Relaxed structures: PdCu4In

One point defect at a time was put into PdCu4In: Pd-on-In antisite; H interstitial. The perfect cell has 24 atoms. Its lattice was held, and the atoms relaxed.

A neutral Pd-on-In antisite in PdCu4In (F-43m), 24-atom cell, relaxed in r2SCAN:
{"group": "P-43m", "cell": {"a": 6.87}, "sites": [["Cu", "4e", 0.1256, 0.1256, 0.8744], ["Cu", "12i", 0.1286, 0.3774, 0.6226], ["In", "3d", 0, 0, 0.5], ["Pd", "1b", 0.5, 0.5, 0.5], ["Pd", "4e", 0.2488, 0.2488, 0.2488]]}

A neutral Pd-on-In antisite in PdCu4In (F-43m), 24-atom cell, relaxed in PBEsol:
{"group": "P-43m", "cell": {"a": 6.836}, "sites": [["Cu", "4e", 0.1256, 0.1256, 0.8744], ["Cu", "12i", 0.1286, 0.3774, 0.6226], ["In", "3d", 0, 0, 0.5], ["Pd", "1b", 0.5, 0.5, 0.5], ["Pd", "4e", 0.2495, 0.2495, 0.2495]]}

A neutral H interstitial in PdCu4In (F-43m), 24-atom cell, relaxed in r2SCAN:
{"group": "R3m", "cell": {"a": 9.715, "c": 11.899}, "sites": [["Cu", "3a", 0, 0, 0.3879], ["Cu", "9b", 0.0836, 0.1673, 0.5535], ["Cu", "9b", 0.1687, 0.3373, 0.7173], ["Cu", "9b", 0.1695, 0.0848, 0.2225], ["Cu", "18c", 0.0828, 0.4155, 0.5496], ["H", "3a", 0, 0, 0.1467], ["In", "3a", 0, 0, 0.7573], ["In", "9b", 0.1682, 0.3363, 0.0929], ["Pd", "3a", 0, 0, 0.9946], ["Pd", "9b", 0.1673, 0.3345, 0.3439]]}

A neutral H interstitial in PdCu4In (F-43m), 24-atom cell, relaxed in PBEsol:
{"group": "R3m", "cell": {"a": 9.667, "c": 11.84}, "sites": [["Cu", "3a", 0, 0, 0.3882], ["Cu", "9b", 0.0837, 0.1674, 0.5537], ["Cu", "9b", 0.1691, 0.3381, 0.7173], ["Cu", "9b", 0.1695, 0.0848, 0.2231], ["Cu", "18c", 0.0829, 0.4155, 0.5494], ["H", "3a", 0, 0, 0.1449], ["In", "3a", 0, 0, 0.7567], ["In", "9b", 0.1677, 0.3355, 0.0933], ["Pd", "3a", 0, 0, 0.9941], ["Pd", "9b", 0.1671, 0.3343, 0.3439]]}
